Relaxed structures: MoSSe

A second layer was laid on a sheet of MoSSe, in different stackings. The atoms and the in-plane lattice relaxed, and the threefold axis kept the layers from sliding.

A sheet of MoSSe, two layers, parallel, Se over Mo, relaxed in PBE+D3(BJ) (VASP):
6
Lattice="0 3.216 0 -2.7851 -1.608 0 0 0 22.4324" pbc="T T F"
Se 0 0 6.484
Mo -0.928 1.608 8.195
S 0 0 9.726
Se -0.928 1.608 12.705
Mo -1.857 0 14.413
S -0.928 1.608 15.947

A sheet of MoSSe, two layers, parallel, Se over S, relaxed in PBE+D3(BJ) (VASP):
6
Lattice="0 3.2139 0 -2.7834 -1.607 0 0 0 23.1324" pbc="T T F"
Se 0 0 6.531
Mo -0.928 1.607 8.243
S 0 0 9.775
Se 0 0 13.355
Mo -0.928 1.607 15.067
S 0 0 16.601

A sheet of MoSSe, two layers, parallel, Se over a hollow, relaxed in PBE+D3(BJ) (VASP):
6
Lattice="0 3.216 0 -2.7851 -1.608 0 0 0 22.4324" pbc="T T F"
Se 0 0 6.511
Mo -0.928 1.608 8.223
S 0 0 9.753
Se -1.857 0 12.677
Mo 0 0 14.387
S -1.857 0 15.92

A sheet of MoSSe, two layers, turned 180°, Se over S, relaxed in PBE+D3(BJ) (VASP):
6
Lattice="0 3.214 0 -2.7834 -1.607 0 0 0 23.1324" pbc="T T F"
Se 0 0 6.547
Mo -0.928 1.607 8.259
S 0 0 9.791
Se 0 0 13.339
Mo -1.856 0 15.051
S 0 0 16.585
